Relaxed structures: WSiC2

Films of WSiC2 with (11-20) faces were cut to different thicknesses. Each has the bulk's composition, and bare surfaces. Indices refer to the conventional cell of the ordered crystal (R3m). The in-plane lattice was held at the bulk's, and all atoms relaxed.

The (11-20) surface of WSiC2 (R3m), 4.6 Å film, relaxed in PBEsol:
12
Lattice="5.8583 0.0002 0 -1.6268 5.0933 0 0 0 16.087" pbc="T T F"
C 1.503 5.044 6.413
C 5.02 2.548 6.468
Si 4.69 0.806 6.787
W 0.982 3.178 6.787
W 2.066 0.474 8.043
C 2.47 2.441 8.043
Si 4.209 3.222 8.043
C 4.218 5.092 8.043
Si 4.69 0.806 9.3
W 0.982 3.178 9.3
C 5.02 2.548 9.619
C 1.503 5.044 9.674

The (11-20) surface of WSiC2 (R3m), 6.2 Å film, relaxed in PBEsol:
16
Lattice="5.8583 0.0002 0 -1.6268 5.0933 0 0 0 17.6305" pbc="T T F"
C 3.118 0.056 6.377
C -0.791 2.528 6.517
W 0.986 3.294 6.72
Si 4.716 0.778 6.778
W 2.002 0.429 8.038
C 2.351 2.479 7.994
Si 4.154 3.202 7.979
C 4.132 5.061 8.042
C 4.946 2.514 9.588
W 1.189 2.976 9.593
C 1.538 5.025 9.637
Si 4.967 0.655 9.651
W 1.8 0.748 10.911
Si 3.902 3.325 10.852
C -1.604 5.075 11.114
C 2.304 2.603 11.254

The (11-20) surface of WSiC2 (R3m), 7.7 Å film, relaxed in PBEsol:
20
Lattice="5.8583 0.0002 0 -1.6268 5.0933 0 0 0 19.1739" pbc="T T F"
C 3.114 0.038 6.341
C -0.795 2.535 6.549
W 0.997 3.27 6.735
Si 4.706 0.785 6.769
W 2.005 0.463 7.969
C 2.324 2.474 8.04
Si 4.129 3.189 8.012
C 4.154 5.06 8.023
C 3.144 0.058 9.587
Si 4.982 0.655 9.587
C 4.936 2.523 9.587
W 1.084 3.157 9.587
C 2.324 2.474 11.134
W 2.005 0.463 11.205
Si 4.129 3.189 11.162
C 4.154 5.06 11.151
Si 4.706 0.785 12.405
W 0.997 3.27 12.439
C -0.795 2.535 12.625
C 3.114 0.038 12.833

The (11-20) surface of WSiC2 (R3m), 9.3 Å film, relaxed in PBEsol:
24
Lattice="5.8583 0.0002 0 -1.6268 5.0933 0 0 0 20.7174" pbc="T T F"
C 3.093 0.04 6.352
C -0.799 2.532 6.533
W 0.995 3.271 6.722
Si 4.675 0.792 6.779
W 1.99 0.478 7.998
C 2.362 2.469 7.985
Si 4.159 3.208 8.001
C 4.137 5.073 8.032
W 1.114 3.125 9.501
C 3.106 0.028 9.628
Si 4.956 0.654 9.599
C 4.956 2.527 9.583
C 2.292 2.575 11.09
Si 4.142 3.201 11.119
C 4.142 5.073 11.134
W 1.927 0.578 11.216
Si 4.973 0.661 12.717
C 4.95 2.526 12.685
W 1.177 3.024 12.72
C 1.549 5.016 12.733
Si 3.862 3.339 13.938
W 1.809 0.724 13.995
C -1.612 5.078 14.184
C 2.28 2.587 14.365
